Relaxed structures: Fe3Co5Pt8

The amount of Mn in Fe3Co5Pt8 was varied, by putting it in place of one Co atom (site 1 of 5) in cells of 32 and 16 atoms. In each cell the atoms and the lattice relaxed.

Mn substituting for Co (site 1 of 5) in Fe3Co5Pt8 (Amm2), 10% Mn, spin-polarized, relaxed in PBEsol:
32
Lattice="-5.3512 0 0 0 -5.3533 0 2.6756 2.6766 14.7557" pbc="T T T"
Co -2.676 -2.677 0.022
Co 0 -2.677 0.02
Co -2.676 0 0.002
Mn 0 0 0.001
Pt -4.007 -4.009 1.859
Pt -1.345 -4.009 1.859
Pt -4.007 -1.344 1.859
Pt -1.345 -1.344 1.859
Co -2.676 -2.677 3.689
Co 0 -2.677 3.676
Co -2.676 0 3.677
Co 0 0 3.667
Pt -4.014 -4.015 5.501
Pt -1.337 -4.015 5.501
Pt -4.014 -1.339 5.501
Pt -1.337 -1.339 5.501
Fe -2.676 -2.677 7.375
Fe 0 -2.677 7.377
Fe -2.676 0 7.36
Fe 0 0 7.362
Pt -1.338 -1.33 9.236
Pt 1.338 -1.33 9.236
Pt -1.338 1.33 9.236
Pt 1.338 1.33 9.236
Fe -2.676 -2.677 11.088
Fe 0 -2.677 11.077
Co -2.676 0 11.08
Co 0 0 11.063
Pt -1.33 -1.324 12.916
Pt 1.33 -1.324 12.916
Pt -1.33 1.324 12.916
Pt 1.33 1.324 12.916

Mn substituting for Co (site 1 of 5) in Fe3Co5Pt8 (Amm2), 20% Mn, spin-polarized, relaxed in PBEsol:
16
Lattice="-2.6776 0 0 0 5.3623 0 0 -2.6811 -14.7926" pbc="T T T"
Co 0 0 -14.773
Pt -1.339 -1.33 -12.914
Pt -1.339 1.33 -12.914
Co 0 0 -11.086
Co 0 2.681 -11.107
Pt -1.339 -1.341 -9.271
Pt -1.339 1.341 -9.271
Fe 0 0 -7.398
Fe 0 2.681 -7.411
Pt -1.339 1.348 -5.539
Pt -1.339 4.014 -5.539
Fe 0 0 -3.685
Co 0 2.681 -3.71
Pt -1.339 1.362 -1.862
Pt -1.339 4.001 -1.862
Mn 0 0 -0.002
